Computed properties of InB2Sb3 (P-6m2)

This crystal was built from AlB2N3 (P-6m2; itself made from BN by substitution) by replacing N by Sb, then replacing Al by In.

How was it computed?
The geometry is from PBE+D3(BJ) (VASP, 520 eV cutoff) under symmetry constraints.

Computing times, on virtual CPUs of a shared server
Method | k-points | One run
PBE+D3(BJ) (VASP) | 10×10×2 | 2.7 min on 2 CPUs
LAK (VASP) | 10×10×2 | 31 min on 2 CPUs
One run is the wall time to compute the 12-atom cell from scratch, at fixed geometry with those k-points, plus any analysis of its bands, orbitals and charges, which differs between methods.

A machine-learned potential finds that this structure, once disturbed, distorts and gains at least 159 meV per atom. The density of states is a broadened average over interpolated bands, and can be 20% or more from the value at the Fermi level itself.

Where are the atoms?
The crystal is hexagonal (P-6m2). Its primitive cell in POSCAR format:
InB2Sb3
1.0
3.717 0 0
-1.8585 3.219 0
0 0 22.7413
B Sb In
4 6 2
Direct
0 0 0
0 0 0.5
0 0 0.3314
0 0 0.6686
0.6667 0.3333 0
0.3333 0.6667 0.1429
0.6667 0.3333 0.3617
0.3333 0.6667 0.5
0.6667 0.3333 0.6383
0.3333 0.6667 0.8571
0 0 0.2318
0 0 0.7682

What does the calculation predict?
Method | Formation energy (eV/atom) | Volume per atom (Å³) | Density of states within 0.4 eV of E_F (states/eV per atom)
PBE+D3(BJ) | 0.595 | 22.68 | 0.34

It has no band gap in PBE+D3(BJ).

What is known of its stability?
In PBE+D3(BJ) it is unstable against its elements.